Relaxed structures: Fe3RhCo2

A uniaxial stress strained Fe3RhCo2 along [001]. Positive strain is tensile. The atoms and the rest of the lattice relaxed, so that the only stress is the imposed one.

Fe3RhCo2 (Pmma), -0.8% uniaxial strain along [001], spin-polarized, relaxed in PBE (VASP):
{"group": "Pmma", "cell": {"a": 5.826, "b": 2.903, "c": 8.656}, "sites": [["Co", "2f", 0.25, 0.5, 0.3329], ["Co", "2f", 0.25, 0.5, 0.9959], ["Fe", "2c", 0, 0, 0.5], ["Fe", "4i", 0.0142, 0, 0.1588], ["Rh", "2f", 0.25, 0.5, 0.6729]]}

Fe3RhCo2 (Pmma), +0.8% uniaxial strain along [001], spin-polarized, relaxed in PBE (VASP):
{"group": "Pmma", "cell": {"a": 5.784, "b": 2.887, "c": 8.796}, "sites": [["Co", "2f", 0.25, 0.5, 0.3329], ["Co", "2f", 0.25, 0.5, 0.9955], ["Fe", "2c", 0, 0, 0.5], ["Fe", "4i", 0.0141, 0, 0.1587], ["Rh", "2f", 0.25, 0.5, 0.6733]]}

Fe3RhCo2 (Pmma), +1.6% uniaxial strain along [001], spin-polarized, relaxed in PBE (VASP):
{"group": "Pmma", "cell": {"a": 5.764, "b": 2.879, "c": 8.866}, "sites": [["Co", "2f", 0.25, 0.5, 0.333], ["Co", "2f", 0.25, 0.5, 0.9952], ["Fe", "2c", 0, 0, 0.5], ["Fe", "4i", 0.0141, 0, 0.1587], ["Rh", "2f", 0.25, 0.5, 0.6736]]}

Fe3RhCo2 (Pmma), +1.6% uniaxial strain along [001], other dimensions held, spin-polarized, relaxed in PBE (VASP):
{"group": "Pmma", "cell": {"a": 5.805, "b": 2.895, "c": 8.866}, "sites": [["Co", "2f", 0.25, 0.5, 0.3329], ["Co", "2f", 0.25, 0.5, 0.9956], ["Fe", "2c", 0, 0, 0.5], ["Fe", "4i", 0.0139, 0, 0.1588], ["Rh", "2f", 0.25, 0.5, 0.6733]]}
